Relaxed structures: In3N2As

One point defect at a time was put into In3N2As: N vacancy (site 2 of 2); As vacancy; As-on-In antisite (next to 4 N). The perfect cell has 36 atoms. Its lattice was held, and the atoms relaxed.

In3N2As (P63mc), relaxed in PBE (Quantum ESPRESSO):
{"group": "P6_3mc", "cell": {"a": 3.772, "c": 19.318}, "sites": [["As", "2b", "1/3", "2/3", 0.6209], ["In", "2b", "1/3", "2/3", 0.1906], ["In", "2b", "1/3", "2/3", 0.4803], ["In", "2b", "1/3", "2/3", 0.8353], ["N", "2b", "1/3", "2/3", 0.3036], ["N", "2b", "1/3", "2/3", 0.9492]]}

A neutral N vacancy (site 2 of 2) in In3N2As (P63mc), 36-atom cell, relaxed in PBE (Quantum ESPRESSO):
{"group": "P31m", "cell": {"a": 6.533, "c": 19.318}, "sites": [["As", "1a", 0, 0, 0.8806], ["As", "2b", "1/3", "2/3", 0.8789], ["As", "3c", 0, 0.6663, 0.3805], ["In", "1a", 0, 0, 0.0215], ["In", "1a", 0, 0, 0.3087], ["In", "1a", 0, 0, 0.6542], ["In", "2b", "1/3", "2/3", 0.0202], ["In", "2b", "1/3", "2/3", 0.3089], ["In", "2b", "1/3", "2/3", 0.6645], ["In", "3c", 0, 0.6634, 0.5237], ["In", "3c", 0, 0.6662, 0.1648], ["In", "3c", 0, 0.6698, 0.8074], ["N", "1a", 0, 0, 0.1958], ["N", "2b", "1/3", "2/3", 0.196], ["N", "2b", "1/3", "2/3", 0.5506], ["N", "3c", 0, 0.6664, 0.051], ["N", "3c", 0, 0.6677, 0.6959]]}

A neutral As vacancy in In3N2As (P63mc), 36-atom cell, relaxed in PBE (Quantum ESPRESSO):
{"group": "P31m", "cell": {"a": 6.533, "c": 19.318}, "sites": [["As", "2b", "1/3", "2/3", 0.8737], ["As", "3c", 0, 0.6678, 0.3795], ["In", "1a", 0, 0, 0.0202], ["In", "1a", 0, 0, 0.306], ["In", "1a", 0, 0, 0.664], ["In", "2b", "1/3", "2/3", 0.0141], ["In", "2b", "1/3", "2/3", 0.3072], ["In", "2b", "1/3", "2/3", 0.6711], ["In", "3c", 0, 0.6643, 0.5243], ["In", "3c", 0, 0.6646, 0.1614], ["In", "3c", 0, 0.7261, 0.8138], ["N", "1a", 0, 0, 0.193], ["N", "1a", 0, 0, 0.5503], ["N", "2b", "1/3", "2/3", 0.1945], ["N", "2b", "1/3", "2/3", 0.5549], ["N", "3c", 0, 0.6643, 0.0468], ["N", "3c", 0, 0.671, 0.6996]]}

A neutral As-on-In antisite (next to 4 N) in In3N2As (P63mc), 36-atom cell, relaxed in PBE (Quantum ESPRESSO):
{"group": "P31m", "cell": {"a": 6.533, "c": 19.318}, "sites": [["As", "1a", 0, 0, 0.6651], ["As", "1a", 0, 0, 0.8774], ["As", "2b", "1/3", "2/3", 0.8765], ["As", "3c", 0, 0.6708, 0.3811], ["In", "1a", 0, 0, 0.0202], ["In", "1a", 0, 0, 0.3087], ["In", "2b", "1/3", "2/3", 0.019], ["In", "2b", "1/3", "2/3", 0.3117], ["In", "2b", "1/3", "2/3", 0.6633], ["In", "3c", 0, 0.6636, 0.5214], ["In", "3c", 0, 0.6653, 0.1652], ["In", "3c", 0, 0.6681, 0.8061], ["N", "1a", 0, 0, 0.1961], ["N", "1a", 0, 0, 0.5632], ["N", "2b", "1/3", "2/3", 0.1984], ["N", "2b", "1/3", "2/3", 0.55], ["N", "3c", 0, 0.6575, 0.6929], ["N", "3c", 0, 0.666, 0.0504]]}
